Computed properties of PbPt2Se5Te (Cm)

PbPt2Se5Te was derived from SnPt2Se5Te (Cm; itself made from PtSe2 by substitution) by replacing Sn by Pb.

We optimised the atoms and lattice with plane-wave rev-vdW-DF2 in VASP, keeping the symmetry.

Computing times, on virtual CPUs of a shared server
Method | k-points | One run
rev-vdW-DF2 (VASP) | 8×8×4 | not given
rSCAN (GPAW) | 8×8×4 | 8.1 min on 8 CPUs
One run is the wall time to compute the 9-atom cell from scratch, at fixed geometry with those k-points, plus any analysis of its bands, orbitals and charges, which differs between methods.

The density of states is a broadened average over interpolated bands, and can be 20% or more from the value at the Fermi level itself.

data_PbPt2Se5Te
_symmetry_space_group_name_H-M 'Cm'
_symmetry_Int_Tables_number 8
_cell_length_a 12.238
_cell_length_b 3.922
_cell_length_c 8.674
_cell_angle_alpha 90
_cell_angle_beta 92.74
_cell_angle_gamma 90
loop_
_atom_site_label
_atom_site_fract_x
_atom_site_fract_y
_atom_site_fract_z
Se1 0.1899 0 0.0893
Se2 0.8031 0 0.8598
Se3 0.5288 0 0.8148
Se4 0.1421 0 0.5784
Se5 0.4457 0 0.1744
Pb1 0.6633 0 0.3285
Te1 0.8943 0 0.4826
Pt1 0.992 0 0.9967
Pt2 0.3408 0 0.6754

Method | Formation energy (eV/atom) | Volume per atom (Å³) | Density of states at E_F (states/eV per atom)
rev-vdW-DF2 | −0.290 | 23.11 | 0.37

It has no band gap in rev-vdW-DF2.